Relaxed structures: SnTaMoS6

Hydrostatic pressure was applied to SnTaMoS6. The atoms and the lattice relaxed at each pressure.

SnTaMoS6 (P3m1), unstable to distortion according to a learned potential, relaxed in rev-vdW-DF2 (VASP):
{"group": "P3m1", "cell": {"a": 3.431, "c": 17.487}, "sites": [["Mo", "1a", 0, 0, 0.3357], ["S", "1b", "1/3", "2/3", 0.0922], ["S", "1b", "1/3", "2/3", 0.4191], ["S", "1b", "1/3", "2/3", 0.7481], ["S", "1c", "2/3", "1/3", 0.2525], ["S", "1c", "2/3", "1/3", 0.5756], ["S", "1c", "2/3", "1/3", 0.9124], ["Sn", "1a", 0, 0, 0.0024], ["Ta", "1a", 0, 0, 0.6619]]}

SnTaMoS6 (P3m1), unstable to distortion according to a learned potential, relaxed in LDA (SIESTA):
{"group": "P3m1", "cell": {"a": 3.391, "c": 16.793}, "sites": [["Mo", "1a", 0, 0, 0.3358], ["S", "1b", "1/3", "2/3", 0.0966], ["S", "1b", "1/3", "2/3", 0.4222], ["S", "1b", "1/3", "2/3", 0.7505], ["S", "1c", "2/3", "1/3", 0.2496], ["S", "1c", "2/3", "1/3", 0.5727], ["S", "1c", "2/3", "1/3", 0.9083], ["Sn", "1a", 0, 0, 0.0025], ["Ta", "1a", 0, 0, 0.6617]]}

SnTaMoS6 (P3m1), at 1.5 GPa, relaxed in r2SCAN+rVV10 (VASP):
{"group": "P3m1", "cell": {"a": 3.42, "c": 17.231}, "sites": [["Mo", "1a", 0, 0, 0.3354], ["S", "1b", "1/3", "2/3", 0.0917], ["S", "1b", "1/3", "2/3", 0.4193], ["S", "1b", "1/3", "2/3", 0.749], ["S", "1c", "2/3", "1/3", 0.2517], ["S", "1c", "2/3", "1/3", 0.5757], ["S", "1c", "2/3", "1/3", 0.9125], ["Sn", "1a", 0, 0, 0.0022], ["Ta", "1a", 0, 0, 0.6624]]}

SnTaMoS6 (P3m1), at 1.5 GPa, relaxed in rev-vdW-DF2 (VASP):
{"group": "P3m1", "cell": {"a": 3.414, "c": 17.071}, "sites": [["Mo", "1a", 0, 0, 0.3353], ["S", "1b", "1/3", "2/3", 0.0945], ["S", "1b", "1/3", "2/3", 0.4209], ["S", "1b", "1/3", "2/3", 0.7507], ["S", "1c", "2/3", "1/3", 0.25], ["S", "1c", "2/3", "1/3", 0.5737], ["S", "1c", "2/3", "1/3", 0.9102], ["Sn", "1a", 0, 0, 0.0024], ["Ta", "1a", 0, 0, 0.6623]]}

SnTaMoS6 (P3m1), at 1.5 GPa, relaxed in LDA (SIESTA):
{"group": "P3m1", "cell": {"a": 3.374, "c": 16.496}, "sites": [["Mo", "1a", 0, 0, 0.3355], ["S", "1b", "1/3", "2/3", 0.0984], ["S", "1b", "1/3", "2/3", 0.4236], ["S", "1b", "1/3", "2/3", 0.7527], ["S", "1c", "2/3", "1/3", 0.2475], ["S", "1c", "2/3", "1/3", 0.5712], ["S", "1c", "2/3", "1/3", 0.9065], ["Sn", "1a", 0, 0, 0.0024], ["Ta", "1a", 0, 0, 0.6621]]}

SnTaMoS6 (P3m1), at 3 GPa, relaxed in r2SCAN+rVV10 (VASP):
{"group": "P3m1", "cell": {"a": 3.405, "c": 16.922}, "sites": [["Mo", "1a", 0, 0, 0.3352], ["S", "1b", "1/3", "2/3", 0.0934], ["S", "1b", "1/3", "2/3", 0.4207], ["S", "1b", "1/3", "2/3", 0.7509], ["S", "1c", "2/3", "1/3", 0.2499], ["S", "1c", "2/3", "1/3", 0.5742], ["S", "1c", "2/3", "1/3", 0.9109], ["Sn", "1a", 0, 0, 0.0022], ["Ta", "1a", 0, 0, 0.6626]]}

SnTaMoS6 (P3m1), at 3 GPa, relaxed in rev-vdW-DF2 (VASP):
{"group": "P3m1", "cell": {"a": 3.397, "c": 16.781}, "sites": [["Mo", "1a", 0, 0, 0.3352], ["S", "1b", "1/3", "2/3", 0.0961], ["S", "1b", "1/3", "2/3", 0.4224], ["S", "1b", "1/3", "2/3", 0.7526], ["S", "1c", "2/3", "1/3", 0.2482], ["S", "1c", "2/3", "1/3", 0.5722], ["S", "1c", "2/3", "1/3", 0.9085], ["Sn", "1a", 0, 0, 0.0023], ["Ta", "1a", 0, 0, 0.6625]]}

SnTaMoS6 (P3m1), at 3 GPa, relaxed in LDA (SIESTA):
{"group": "P3m1", "cell": {"a": 3.359, "c": 16.279}, "sites": [["Mo", "1a", 0, 0, 0.3353], ["S", "1b", "1/3", "2/3", 0.0998], ["S", "1b", "1/3", "2/3", 0.4248], ["S", "1b", "1/3", "2/3", 0.7543], ["S", "1c", "2/3", "1/3", 0.246], ["S", "1c", "2/3", "1/3", 0.57], ["S", "1c", "2/3", "1/3", 0.9051], ["Sn", "1a", 0, 0, 0.0024], ["Ta", "1a", 0, 0, 0.6623]]}

SnTaMoS6 (P3m1), at 4.5 GPa, relaxed in r2SCAN+rVV10 (VASP):
{"group": "P3m1", "cell": {"a": 3.391, "c": 16.686}, "sites": [["Mo", "1a", 0, 0, 0.3351], ["S", "1b", "1/3", "2/3", 0.0947], ["S", "1b", "1/3", "2/3", 0.4219], ["S", "1b", "1/3", "2/3", 0.7523], ["S", "1c", "2/3", "1/3", 0.2485], ["S", "1c", "2/3", "1/3", 0.573], ["S", "1c", "2/3", "1/3", 0.9096], ["Sn", "1a", 0, 0, 0.0022], ["Ta", "1a", 0, 0, 0.6627]]}

SnTaMoS6 (P3m1), at 4.5 GPa, relaxed in rev-vdW-DF2 (VASP):
{"group": "P3m1", "cell": {"a": 3.382, "c": 16.564}, "sites": [["Mo", "1a", 0, 0, 0.335], ["S", "1b", "1/3", "2/3", 0.0974], ["S", "1b", "1/3", "2/3", 0.4235], ["S", "1b", "1/3", "2/3", 0.754], ["S", "1c", "2/3", "1/3", 0.2468], ["S", "1c", "2/3", "1/3", 0.571], ["S", "1c", "2/3", "1/3", 0.9073], ["Sn", "1a", 0, 0, 0.0024], ["Ta", "1a", 0, 0, 0.6626]]}

SnTaMoS6 (P3m1), at 4.5 GPa, relaxed in LDA (SIESTA):
{"group": "P3m1", "cell": {"a": 3.344, "c": 16.111}, "sites": [["Mo", "1a", 0, 0, 0.3352], ["S", "1b", "1/3", "2/3", 0.1009], ["S", "1b", "1/3", "2/3", 0.4258], ["S", "1b", "1/3", "2/3", 0.7555], ["S", "1c", "2/3", "1/3", 0.2448], ["S", "1c", "2/3", "1/3", 0.5689], ["S", "1c", "2/3", "1/3", 0.904], ["Sn", "1a", 0, 0, 0.0024], ["Ta", "1a", 0, 0, 0.6624]]}
